Computed properties of V3SiO (Cmcm)

V3SiO was derived from Ti3SiO (Cmcm) by replacing Ti by V.

Method
Our DFT code relaxed the cell in r2SCAN, with our DFT code's soft PAW datasets, plane waves to 500 eV, Gaussian smearing of 0.1 eV. A copy was also relaxed with the hybrid HSE06 (our DFT code), PBEsol (our DFT code) and the hybrid HISS (our DFT code).

Computing times, on virtual CPUs of a shared Intel Xeon server
Method | k-points | One run
r2SCAN (our DFT code) | 11×11×4 | 97 s on 1 CPU
r2SCAN (VASP) | 11×11×4 | not given
PBEsol (our DFT code) | 11×11×4 | 70 s on 1 CPU
r2SCAN (our DFT code, second run) | 11×11×4 | 96 s on 1 CPU
HSE06 (our DFT code) | 10×10×4 | 1.8 min on 6 CPUs
HISS (our DFT code) | 10×10×4 | 1.9 min on 6 CPUs
PBEsol+DMFT (w2dynamics) | 14×14×4 | not given
One run is the wall time to compute the 10-atom cell from scratch, at fixed geometry with those k-points, plus any analysis of its bands, orbitals and charges, which differs between methods. DMFT's k-points and times are for primitive cells, which can have fewer atoms, and one run covers its bands and all the iterations of its loop.

The cell's proportions changed by 34% as it relaxed. HSE06 tends to make a metal's bands too wide and its moments too large, so a GGA is often nearer to measurement. HISS tends to make a metal's bands too wide and its moments too large, so a GGA is often nearer to measurement. HISS is a doubly range-separated hybrid on PBE, with exact exchange only at middle range. The density of states is a broadened average over interpolated bands, and can be 20% or more from the value at the Fermi level itself.

Structure
data_V3SiO
_symmetry_space_group_name_H-M 'Cmcm'
_symmetry_Int_Tables_number 63
_cell_length_a 2.598
_cell_length_b 11.431
_cell_length_c 7.603
_cell_angle_alpha 90
_cell_angle_beta 90
_cell_angle_gamma 90
loop_
_atom_site_label
_atom_site_fract_x
_atom_site_fract_y
_atom_site_fract_z
O1 0 0 0
Si1 0 0.2694 0.25
V1 0 0.036 0.75
V2 0 0.6382 0.0485

Stability
At 0 K, PBEsol finds no imaginary vibration at the zone centre.

Properties
Formation energy (eV/atom): r2SCAN gives −1.087, HSE06 gives −1.082, PBEsol gives −1.085
Volume per atom (Å³): r2SCAN gives 11.29, HSE06 gives 11.10, PBEsol gives 11.13, HISS gives 11.00
Density of states at E_F (states/eV per atom): r2SCAN gives 0.58, HSE06 gives 0.38, PBEsol gives 0.66, HISS gives 0.33
Highest phonon at Γ (cm⁻¹): PBEsol gives 636

It has no band gap in r2SCAN, and the states at the Fermi level are mainly V d. It has none in HSE06 or HISS either. The machine-learned potential SevenNet-0 has no result, as it relaxes the crystal to another structure. Dynamical mean-field theory (PBEsol+DMFT in w2dynamics; U = 5.8 eV and J = 0.64 eV on V d; a static U of 8 eV on O p) describes the paramagnet at 600 K. Such results depend on U and J, and some true Mott insulators stay metals. The paramagnet is a Fermi liquid. It has a mass enhancement of 1.4 and no large unscreened d moment.